Trigonal BaCaLi2Zn2 from first principles

This crystal was modelled from BaCaAg2Zn2 (P-3m1) by replacing Ag by Li.

Method
Structure relaxed by r2SCAN in our DFT code. Relaxed separately: the hybrid HSE06 (our DFT code), PBEsol (our DFT code) and the machine-learned potential PET-MAD-S 1.6.

Computing times, on virtual CPUs of a shared AMD EPYC server
Method | k-points | One run
r2SCAN (our DFT code) | 9×9×5 | 46 s on 1 CPU
PBEsol (our DFT code) | 9×9×5 | 30 s on 1 CPU
r2SCAN+SOC (our DFT code) | 9×9×5 | 78 s on 1 CPU
MS-B86bl (VASP) | 9×9×5 | not given
HSE06 (our DFT code) | 7×7×4 | 31 s on 4 CPUs
PET-MAD-S 1.6 | n/a | under 1 s on 1 CPU
One run is the wall time to compute the 6-atom cell from scratch, at fixed geometry with those k-points, plus any analysis of its bands, orbitals and charges, which differs between methods.

HSE06 tends to make a metal's bands too wide and its moments too large, so a GGA is often nearer to measurement. The density of states is a broadened average over interpolated bands, and can be 20% or more from the value at the Fermi level itself.

Structure
The crystal is trigonal, P-3m1 (No. 164), with a = 4.946 Å, c = 7.783 Å. Its sites are Ca 1b (0, 0, 1/2); Zn 2d (2/3, 1/3, 0.314); Li 2d (1/3, 2/3, 0.321); Ba 1a (0, 0, 0).

Properties
Formation energy (eV/atom): r2SCAN gives −0.097, HSE06 gives −0.089, PBEsol gives −0.074, PET-MAD-S 1.6 gives −0.119
Volume per atom (Å³): r2SCAN gives 27.48, HSE06 gives 28.64, PBEsol gives 26.07, PET-MAD-S 1.6 gives 27.04
Bulk modulus (GPa): HSE06 gives 19, PBEsol gives 21, PET-MAD-S 1.6 gives 24
Density of states at E_F (states/eV per atom): r2SCAN gives 0.77, HSE06 gives 0.67, PBEsol gives 0.81
Shear modulus (GPa): PBEsol gives 9, PET-MAD-S 1.6 gives 9
Debye temperature from elasticity (K): PBEsol gives 178, PET-MAD-S 1.6 gives 184
Highest phonon at Γ (cm⁻¹): r2SCAN gives 303, HSE06 gives 292, PBEsol gives 309, PET-MAD-S 1.6 gives 314

It has no band gap in r2SCAN. It has none in HSE06 either.

Stability
At 0 K, r2SCAN finds no imaginary vibration at the zone centre.